Computed properties of V5GaAl2 (I4/mmm)

The starting structure is a calculated one from the Alexandria database (agm005963917).

Our DFT code relaxed the cell in r2SCAN, with our DFT code's soft PAW datasets, plane waves to 500 eV, Gaussian smearing of 0.1 eV. That geometry also served for the hybrid HSE06 (our DFT code). A copy was also relaxed with PBEsol (our DFT code) and the machine-learned potential PET-OMat-S.

Computing times, on virtual CPUs of a shared AMD EPYC server
Method | k-points | One run
r2SCAN (our DFT code) | 10×10×10 | 56 s on 1 CPU
r2SCAN (VASP) | 10×10×10 | not given
PBEsol (our DFT code) | 10×10×10 | 40 s on 1 CPU
r2SCAN+SOC (our DFT code) | 10×10×10 | 80 s on 2 CPUs
HSE06 (our DFT code) | 10×10×10 | 36 s on 16 CPUs
HISS (our DFT code) | 10×10×10 | 37 s on 16 CPUs
PET-OMat-S | n/a | under 1 s on 1 CPU
One run is the wall time to compute the 8-atom cell from scratch, at fixed geometry with those k-points, plus any analysis of its bands, orbitals and charges, which differs between methods.

HSE06 tends to make a metal's bands too wide and its moments too large, so a GGA is often nearer to measurement. The density of states is a broadened average over interpolated bands, and can be 20% or more from the value at the Fermi level itself.

{"space_group": "I4/mmm (No. 139)", "abc_angstrom": [3.676, 3.676, 16.324], "angles": [90, 90, 90], "sites": [["Al", "4e", 0, 0, 0.2489], ["V", "2a", 0, 0, 0], ["V", "8g", 0, 0.5, 0.1253], ["Ga", "2b", 0, 0, 0.5]]}

Formation energy (eV/atom): r2SCAN gives −0.227, PBEsol gives −0.171, PET-OMat-S gives −0.175
Volume per atom (Å³): r2SCAN gives 13.78, PBEsol gives 13.55, PET-OMat-S gives 14.04
Density of states at E_F (states/eV per atom): r2SCAN gives 0.77, HSE06 gives 0.51, PBEsol gives 0.86
Highest phonon at Γ (cm⁻¹): PBEsol gives 424, PET-OMat-S gives 391

It has no band gap in r2SCAN, and the states at the Fermi level are mainly V d. It has none in HSE06 or HISS either.

At 0 K, PBEsol finds it unstable against strain.